Orthorhombic WMo3N4 from first principles

WMo3N4 was derived from WMo3N4 (P63mc; itself made from MoN by substitution) by rearranging the Mo and W atoms into a pattern of space group Cmce.

How was it computed?
PBE: plane-wave DFT (VASP), gave the structure
PET-MAD-S 1.6: machine-learned potential, relaxed for itself

Computing times, on virtual CPUs of a shared server
Method | k-points | One run
PBE (VASP) | 6×6×5 | not given
r2SCAN (Quantum ESPRESSO) | 6×6×5 | 5 min on 16 CPUs
PET-MAD-S 1.6 | n/a | under 1 s on 1 CPU
One run is the wall time to compute the 16-atom cell from scratch, at fixed geometry with those k-points, plus any analysis of its bands, orbitals and charges, which differs between methods.

A machine-learned potential finds that this structure, once disturbed, distorts and gains at least 10 meV per atom. The density of states is a broadened average over interpolated bands, and can be 20% or more from the value at the Fermi level itself.

Where are the atoms?
data_WMo3N4
_symmetry_space_group_name_H-M 'Cmce'
_symmetry_Int_Tables_number 64
_cell_length_a 5.719
_cell_length_b 9.908
_cell_length_c 5.715
_cell_angle_alpha 90
_cell_angle_beta 90
_cell_angle_gamma 90
loop_
_atom_site_label
_atom_site_fract_x
_atom_site_fract_y
_atom_site_fract_z
N1 0 0.1655 0.2512
N2 0.25 0.4178 0.25
Mo1 0 0 0
Mo2 0.25 0.25 0
W1 0 0 0.5

What does the calculation predict?
Property | Method and value
Formation energy (eV/atom) | PBE gives −0.366, PET-MAD-S 1.6 gives −0.463
Volume per atom (Å³) | PBE gives 10.12, PET-MAD-S 1.6 gives 9.98
Bulk modulus (GPa) | PET-MAD-S 1.6 gives 305
Density of states within 0.4 eV of E_F (states/eV per atom) | PBE gives 0.47

It has no band gap in PBE, and the states at the Fermi level are mainly Mo d. Local-orbital AM05 in the program SIESTA disagrees on the formation energy, giving −0.681 eV/atom.

What is known of its stability?
At 0 K, PET-MAD-S 1.6 finds it unstable, with imaginary vibration at the zone centre (down to 236i cm⁻¹). In PBE another ordering, of space group P63mc, lies 10 meV/atom lower.